Crystal record: TaNb3Co4P4 (Pm)

TaNb3Co4P4 was derived from TaCoP (Pnma) by replacing 75% of the Ta by Nb in an ordered pattern.

Method
The geometry is from r2SCAN (VASP, 450 eV cutoff) under symmetry constraints. Values from PBEsol (VASP) and the machine-learned potential SevenNet-l3i5 follow a separate relaxation.

Computing times, on virtual CPUs of a shared Intel Xeon server
Method | k-points | One run
r2SCAN (VASP) | 6×9×5 | 4.4 min on 12 CPUs
PBEsol (VASP) | 6×9×5 | 2.5 min on 6 CPUs
SevenNet-l3i5 | n/a | under 1 s on 1 CPU
One run is the wall time to compute the 12-atom cell from scratch, at fixed geometry with those k-points, plus any analysis of its bands, orbitals and charges, which differs between methods.

The properties listed below are for a state with no moment on Co. The formation energy's elemental references include orthorhombic P. The density of states is a broadened average over interpolated bands, and can be 20% or more from the value at the Fermi level itself.

Structure
The crystal is monoclinic (Pm). Its primitive cell in extended XYZ format, in Å:
12
Lattice="6.1008 0 0.0014 0 3.5734 0 0.0015 0 6.9083" pbc="T T T"
P 4.754 0.893 2.63
P 1.347 2.68 4.287
P 4.391 2.68 6.078
P 1.707 0.893 0.828
Co 3.955 0.893 0.442
Co 2.152 2.68 6.487
Co 5.219 2.68 3.87
Co 0.885 0.893 3.011
Nb 3.207 0.893 4.645
Nb 2.896 2.68 2.268
Nb 0.153 0.893 5.72
Ta 5.948 2.68 1.192

Properties
Formation energy (eV/atom): r2SCAN gives −0.866, PBEsol gives −1.000, SevenNet-l3i5 gives −0.902
Volume per atom (Å³): r2SCAN gives 12.55, PBEsol gives 12.40, SevenNet-l3i5 gives 12.87
Bulk modulus (GPa): SevenNet-l3i5 gives 235
Density of states within 0.4 eV of E_F (states/eV per atom): r2SCAN gives 0.67, PBEsol gives 0.70

It has no band gap in r2SCAN, and the states at the Fermi level are mainly Co d and Nb d.

Stability
At 0 K, SevenNet-l3i5 finds no imaginary vibration in a supercell of 24 atoms.